Relaxed structures: GeSiO4

Films of GeSiO4 with (110) faces were cut to different thicknesses. Each has the bulk's composition, and bare surfaces. Indices refer to the conventional cell of the ordered crystal (C2221). On the tetragonal axes of the simpler crystal in which Si and Ge aren't told apart, (110) is of the type {100}. The in-plane lattice was held at the bulk's, and all atoms relaxed.

The (110) surface of GeSiO4 (C2221), 5.0 Å film, relaxed in r2SCAN:
12
Lattice="4.9773 0 0 0 6.9414 0 0 0 16.4955" pbc="T T F"
O 0.701 0.303 7.126
O 3.288 1.341 7.079
O 3.576 5.52 7.139
O 1.074 3.28 7.281
Si 4.148 0.056 7.582
Ge 1.679 1.647 7.626
Si 0.836 3.527 8.914
Ge 3.306 5.118 8.869
O 3.911 6.75 9.214
O 1.409 2.049 9.356
O 4.283 3.773 9.369
O 1.696 4.812 9.417

The (110) surface of GeSiO4 (C2221), 10.0 Å film, relaxed in r2SCAN:
24
Lattice="4.9773 0 0 0 6.9414 0 0 0 21.4932" pbc="T T F"
O 3.291 1.283 7.445
O 0.715 0.273 7.582
O 1.039 3.198 7.74
O 3.62 5.459 7.743
Si 4.155 0.015 8.008
Ge 1.707 1.614 8.031
Si 0.817 3.565 9.352
Ge 3.33 5.186 9.561
O 1.621 4.919 9.688
O 3.908 6.888 9.654
O 1.486 2.072 9.815
O 4.241 3.706 9.751
O 0.747 0.235 11.742
O 3.502 5.543 11.678
O 3.367 1.448 11.805
O 1.08 3.418 11.839
Ge 1.658 1.716 11.932
Si 4.171 0.094 12.141
Si 0.833 3.485 13.485
Ge 3.281 5.085 13.462
O 1.368 1.988 13.75
O 3.949 6.668 13.753
O 4.273 3.744 13.911
O 1.697 4.754 14.048

The (110) surface of GeSiO4 (C2221), 15.0 Å film, relaxed in r2SCAN:
36
Lattice="4.9773 0 0 0 6.9414 0 0 0 26.4908" pbc="T T F"
O 3.082 0.885 6.323
O 0.576 0.341 7.412
Si 3.973 0.184 7.537
Ge 1.905 1.44 7.551
O 1.252 3.02 7.801
O 3.684 5.561 7.855
O 3.142 0.953 8.749
Si 0.804 3.411 9.34
O 4.193 3.568 9.522
Ge 3.297 5.054 9.485
O 1.591 4.784 9.706
O 1.24 2.162 10.248
O 3.838 5.898 10.884
Ge 1.691 1.659 11.838
O 3.399 1.384 11.867
Si 4.162 6.91 12.087
O 0.787 0.214 12.161
O 1.323 2.897 12.97
O 3.669 6.368 13.52
O 4.205 3.685 14.33
Si 0.83 3.439 14.404
O 1.593 4.855 14.624
Ge 3.3 5.129 14.653
O 1.154 2.427 15.607
O 3.752 5.632 16.243
O 3.4 1.314 16.785
O 0.799 0.097 16.969
Ge 1.695 1.583 17.005
Si 4.188 6.882 17.151
O 1.85 4.424 17.742
O 1.307 2.091 18.636
O 3.74 6.49 18.69
Ge 3.087 4.91 18.94
Si 1.019 3.655 18.954
O 4.416 3.811 19.078
O 1.91 4.356 20.168
